Relaxed structures: Ag2ZnSnS3Te

In Ag2ZnSnS3Te, every Sn atom was replaced by Ti or Ge. Each began in the structure of Ag2ZnSnS3Te, and the atoms and the lattice relaxed within its symmetry.

Ag2ZnSnS3Te (Cm), relaxed in r2SCAN (our DFT code):
{"group": "Cm", "cell": {"a": 8.162, "b": 7.838, "c": 7.432, "beta": 123.27}, "sites": [["Ag", "4b", 0.4999, 0.2919, 0.9996], ["S", "2a", 0.3462, 0.5, 0.6834], ["S", "4b", 0.3682, 0.2529, 0.2407], ["Sn", "2a", 0.4907, 0, 0.4733], ["Te", "2a", 0.3516, 0, 0.7354], ["Zn", "2a", 0.4645, 0.5, 0.4587]]}

Ag2ZnSnS3Te (Cm), relaxed in WC (GPAW):
{"group": "Cm", "cell": {"a": 8.137, "b": 7.791, "c": 7.315, "beta": 123.77}, "sites": [["Ag", "4b", 0.4989, 0.2891, 0.9993], ["S", "2a", 0.1621, 0, 0.3103], ["S", "4b", 0.1304, 0.2547, 0.7654], ["Sn", "2a", 0.0181, 0, 0.5264], ["Te", "2a", 0.1132, 0.5, 0.2611], ["Zn", "2a", 0.0063, 0.5, 0.5417]]}

Ag2ZnSnS3Te (Cm), relaxed in MN15 (VASP):
{"group": "Cm", "cell": {"a": 8.09, "b": 7.774, "c": 7.414, "beta": 122.92}, "sites": [["Ag", "4b", 0.0013, 0.2035, 0.9994], ["S", "2a", 0.3415, 0.5, 0.6783], ["S", "4b", 0.3701, 0.2494, 0.243], ["Sn", "2a", 0.4893, 0, 0.4754], ["Te", "2a", 0.3518, 0, 0.737], ["Zn", "2a", 0.4637, 0.5, 0.4557]]}

Ag2ZnTiS3Te (Cm), relaxed in PBEsol (our DFT code):
{"group": "Cm", "cell": {"a": 8.083, "b": 7.765, "c": 7.027, "beta": 124.55}, "sites": [["Ag", "4b", 0.0006, 0.2042, 0.9949], ["S", "2a", 0.1451, 0, 0.325], ["S", "4b", 0.1283, 0.2521, 0.7542], ["Te", "2a", 0.1352, 0.5, 0.2694], ["Ti", "2a", 0.0266, 0, 0.55], ["Zn", "2a", 0.4935, 0, 0.5261]]}

Ag2ZnTiS3Te (Cm), relaxed in HSE06 (our DFT code):
{"group": "Cm", "cell": {"a": 8.138, "b": 7.872, "c": 7.238, "beta": 123.96}, "sites": [["Ag", "4b", 0.498, 0.2837, 0], ["S", "2a", 0.1471, 0, 0.3228], ["S", "4b", 0.1205, 0.2452, 0.7457], ["Te", "2a", 0.1443, 0.5, 0.2816], ["Ti", "2a", 0.0314, 0, 0.5431], ["Zn", "2a", 0.4981, 0, 0.53]]}

Ag2ZnTiS3Te (Cm), relaxed in MN15 (VASP):
{"group": "Cm", "cell": {"a": 8.046, "b": 7.787, "c": 7.191, "beta": 123.9}, "sites": [["Ag", "4b", 0.0008, 0.2014, 0.9989], ["S", "2a", 0.1487, 0, 0.3328], ["S", "4b", 0.1218, 0.2461, 0.7465], ["Te", "2a", 0.1381, 0.5, 0.2713], ["Ti", "2a", 0.0257, 0, 0.5452], ["Zn", "2a", 0.0004, 0.5, 0.5287]]}

Ag2ZnGeS3Te (Cm), relaxed in PBEsol (our DFT code):
{"group": "Cm", "cell": {"a": 7.935, "b": 7.593, "c": 7.187, "beta": 123.1}, "sites": [["Ag", "4b", 0.494, 0.295, 0.9991], ["Ge", "2a", 0.0224, 0, 0.5299], ["S", "2a", 0.156, 0, 0.3237], ["S", "4b", 0.1242, 0.2407, 0.7553], ["Te", "2a", 0.1356, 0.5, 0.2681], ["Zn", "2a", 0.0077, 0.5, 0.5383]]}

Ag2ZnGeS3Te (Cm), relaxed in WC (GPAW):
{"group": "Cm", "cell": {"a": 7.935, "b": 7.59, "c": 7.204, "beta": 123.08}, "sites": [["Ag", "4b", 0.4947, 0.2943, 0.9998], ["Ge", "2a", 0.0217, 0, 0.5295], ["S", "2a", 0.1564, 0, 0.3238], ["S", "4b", 0.124, 0.2412, 0.755], ["Te", "2a", 0.1347, 0.5, 0.2679], ["Zn", "2a", 0.0079, 0.5, 0.5382]]}

Ag2ZnGeS3Te (Cm), relaxed in HSE06 (our DFT code):
{"group": "Cm", "cell": {"a": 8.003, "b": 7.69, "c": 7.33, "beta": 122.71}, "sites": [["Ag", "4b", 0.4974, 0.286, 0.0016], ["Ge", "2a", 0.0232, 0, 0.5306], ["S", "2a", 0.1521, 0, 0.326], ["S", "4b", 0.1212, 0.2368, 0.747], ["Te", "2a", 0.1424, 0.5, 0.2784], ["Zn", "2a", 0.0031, 0.5, 0.5367]]}

Ag2ZnGeS3Te (Cm), relaxed in MN15 (VASP):
{"group": "Cm", "cell": {"a": 7.878, "b": 7.599, "c": 7.28, "beta": 122.26}, "sites": [["Ag", "4b", 0.4948, 0.2976, 0.002], ["Ge", "2a", 0.0214, 0, 0.5294], ["S", "2a", 0.1581, 0, 0.3319], ["S", "4b", 0.1195, 0.2362, 0.7465], ["Te", "2a", 0.1401, 0.5, 0.2713], ["Zn", "2a", 0.0101, 0.5, 0.5393]]}

Ag2ZnGeS3Te (Cm), held on the lattice of Ag2ZnSnS3Te, relaxed in r2SCAN (our DFT code):
{"group": "Cm", "cell": {"a": 8.162, "b": 7.839, "c": 7.433, "beta": 123.27}, "sites": [["Ag", "4b", 0.498, 0.2873, 0.9988], ["Ge", "2a", 0.4922, 0, 0.4688], ["S", "2a", 0.3238, 0.5, 0.6723], ["S", "4b", 0.3743, 0.237, 0.2531], ["Te", "2a", 0.3629, 0, 0.7221], ["Zn", "2a", 0.4659, 0.5, 0.464]]}

Ag2ZnGeS3Te (Cm), held on the lattice of Ag2ZnSnS3Te, relaxed in PBEsol (our DFT code):
{"group": "Cm", "cell": {"a": 8.144, "b": 7.798, "c": 7.308, "beta": 123.85}, "sites": [["Ag", "4b", 0.4973, 0.2865, 0.9994], ["Ge", "2a", 0.0239, 0, 0.5308], ["S", "2a", 0.1505, 0, 0.3201], ["S", "4b", 0.1245, 0.2393, 0.7541], ["Te", "2a", 0.1374, 0.5, 0.2737], ["Zn", "2a", 0.0028, 0.5, 0.5373]]}

Ag2ZnGeS3Te (Cm), held on the lattice of Ag2ZnSnS3Te, relaxed in HSE06 (our DFT code):
{"group": "Cm", "cell": {"a": 8.209, "b": 7.898, "c": 7.453, "beta": 123.4}, "sites": [["Ag", "4b", 0.4991, 0.2773, 0.9983], ["Ge", "2a", 0.4926, 0, 0.4683], ["S", "2a", 0.3219, 0.5, 0.674], ["S", "4b", 0.376, 0.235, 0.2555], ["Te", "2a", 0.3611, 0, 0.7163], ["Zn", "2a", 0.4634, 0.5, 0.465]]}

Ag2ZnGeS3Te (Cm), held on the lattice of Ag2ZnSnS3Te, relaxed in MN15 (VASP):
{"group": "Cm", "cell": {"a": 8.091, "b": 7.773, "c": 7.415, "beta": 122.94}, "sites": [["Ag", "4b", 0.4986, 0.2921, 0.9986], ["Ge", "2a", 0.4911, 0, 0.4698], ["S", "2a", 0.3204, 0.5, 0.6681], ["S", "4b", 0.3753, 0.2347, 0.2555], ["Te", "2a", 0.3638, 0, 0.723], ["Zn", "2a", 0.4661, 0.5, 0.4619]]}
